Computed properties of PbHgS2 (P-6m2)

PbHgS2 was built from PbZnS2 (P-6m2; itself made from GaSe by substitution) by replacing Zn by Hg.

Structure relaxed by rVV10 in a DFT program. Relaxed separately: r2SCAN+rVV10.

Computing times, on virtual CPUs of a shared Intel Xeon (Granite Rapids) server
Method | k-points | One run
rVV10 | 12×12×3 | 4 min on 1 CPU
r2SCAN+rVV10 | 12×12×3 | 79 s on 1 CPU
HSE06 | 7×7×1 | 2.6 min on 2 CPUs
One run is the wall time to compute the 8-atom cell from scratch, at fixed geometry with those k-points, plus any analysis of its bands, orbitals and charges, which differs between methods.

A machine-learned potential finds that this structure, once disturbed, distorts and gains at least 74 meV per atom. The formation energy's elemental references include the S8 molecule. The geometry comes from the rVV10 functional, which tends to make lattice constants too large, by up to about 3%.

Hexagonal, P-6m2 (No. 187), with a = 4.223 Å, c = 17.089 Å
S 2i (2/3, 1/3, 0.1865), 2h (1/3, 2/3, 0.3927)
Hg 2i (2/3, 1/3, 0.3646)
Pb 2g (0, 0, 0.1105)

Hg has 4 S at 2.49 to 3.04 Å; Pb has 3 S at 2.76 Å.

Formation energy (eV/atom): rVV10 gives −0.171, r2SCAN+rVV10 gives −0.223
Volume per atom (Å³): rVV10 gives 33.00, r2SCAN+rVV10 gives 32.08

It has no band gap in rVV10.